Crystal record: SrMg2Au2In2 (R-3m)

This crystal was modelled from SrMg2Au2Sn2 (R-3m) by replacing Sn by In.

How was it computed?
Our DFT code relaxed the cell in r2SCAN, with our DFT code's soft PAW datasets, plane waves to 500 eV, Gaussian smearing of 0.1 eV. A copy was also relaxed with the hybrid HSE06 (our DFT code) and PBEsol (our DFT code).

Computing times, on virtual CPUs of a shared AMD EPYC server
Method | k-points | One run
r2SCAN (our DFT code) | 9×9×9 | 76 s on 1 CPU
r2SCAN (VASP) | 9×9×9 | not given
PBEsol (our DFT code) | 9×9×9 | 56 s on 1 CPU
rSCAN (VASP) | 9×9×9 | not given
rMS-RPBEl (VASP) | 9×9×9 | not given
HSE06 (our DFT code) | 7×7×7 | 46 s on 8 CPUs
One run is the wall time to compute the 7-atom cell from scratch, at fixed geometry with those k-points, plus any analysis of its bands, orbitals and charges, which differs between methods.

A machine-learned potential finds that this structure, once disturbed, distorts and gains at least 13 meV per atom. HSE06 tends to make a metal's bands too wide and its moments too large, so a GGA is often nearer to measurement. The density of states is a broadened average over interpolated bands, and can be 20% or more from the value at the Fermi level itself.

Where are the atoms?
The crystal is trigonal (R-3m). Its primitive cell in JSON:
{"lattice_angstrom": [[2.3038, 3.9902, 0.0], [-2.3038, 3.9902, 0.0], [0.0, -2.6601, 9.2652]], "species": ["Mg", "Mg", "Sr", "In", "In", "Au", "Au"], "fractional": [[0.1398, 0.1398, 0.4193], [0.8602, 0.8602, 0.5807], [0.0, 0.0, 0.0], [0.2547, 0.2547, 0.7641], [0.7453, 0.7453, 0.2359], [0.4453, 0.4453, 0.336], [0.5547, 0.5547, 0.664]]}

What is known of its stability?
At 0 K, the machine-learned potential PET-MAD-S 1.6 finds a vibration that is very soft or unstable.

What does the calculation predict?
Formation energy (eV/atom): r2SCAN gives −0.491, HSE06 gives −0.445, PBEsol gives −0.438
Volume per atom (Å³): r2SCAN gives 24.33, HSE06 gives 24.51, PBEsol gives 23.63
Density of states at E_F (states/eV per atom): r2SCAN gives 0.37, HSE06 gives 0.34, PBEsol gives 0.41

It has no band gap in r2SCAN. It has none in HSE06 either.